Relaxed structures: LiCl

One point defect at a time was put into LiCl: Cl vacancy; H interstitial. The perfect cell has 48 atoms. Its lattice was held, and the atoms relaxed.

LiCl (P63/mmc), relaxed in PBEsol (VASP):
{"group": "P6_3/mmc", "cell": {"a": 3.537, "c": 5.971}, "sites": [["Cl", "2c", "1/3", "2/3", 0.25], ["Li", "2a", 0, 0, 0]]}

A neutral Cl vacancy in LiCl (P63/mmc), 48-atom cell, spin-polarized, relaxed in PBEsol (VASP):
{"group": "R32", "cell": {"a": 12.254, "c": 17.914}, "sites": [["Cl", "6c", 0, 0, 0.3334], ["Cl", "9d", 0, 0.4999, 0], ["Cl", "9e", 0, 0.1668, 0.5], ["Cl", "9e", 0, 0.6665, 0.5], ["Cl", "18f", 0.0002, 0.1663, 0.8335], ["Cl", "18f", 0.0021, 0.5011, 0.6666], ["Li", "18f", 0, 0.8351, 0.0835], ["Li", "18f", 0.0002, 0.833, 0.5833], ["Li", "18f", 0.0002, 0.3328, 0.0832], ["Li", "18f", 0.0002, 0.8331, 0.75]]}

A neutral H interstitial in LiCl (P63/mmc), 48-atom cell, spin-polarized, relaxed in PBEsol (VASP):
{"group": "R3", "cell": {"a": 12.254, "c": 17.914}, "sites": [["Cl", "3a", 0, 0, 0.2501], ["Cl", "3a", 0, 0, 0.583], ["Cl", "3a", 0, 0, 0.9042], ["Cl", "9b", 0.0002, 0.3323, 0.0835], ["Cl", "9b", 0.0013, 0.8349, 0.4171], ["Cl", "9b", 0.0014, 0.5011, 0.5847], ["Cl", "9b", 0.1598, 0.6669, 0.7542], ["Cl", "9b", 0.1663, 0.3337, 0.2506], ["Cl", "9b", 0.1666, 0.3343, 0.5838], ["Cl", "9b", 0.1668, 0.6678, 0.415], ["H", "3a", 0, 0, 0.0327], ["Li", "9b", 0.0001, 0.1654, 0.9998], ["Li", "9b", 0.0001, 0.6647, 0.0008], ["Li", "9b", 0.0005, 0.1667, 0.6662], ["Li", "9b", 0.0011, 0.1692, 0.8312], ["Li", "9b", 0.0043, 0.6704, 0.5015], ["Li", "9b", 0.1657, 0.499, 0.8346], ["Li", "9b", 0.167, 0.0007, 0.3339], ["Li", "9b", 0.1671, 0.001, 0.5002]]}
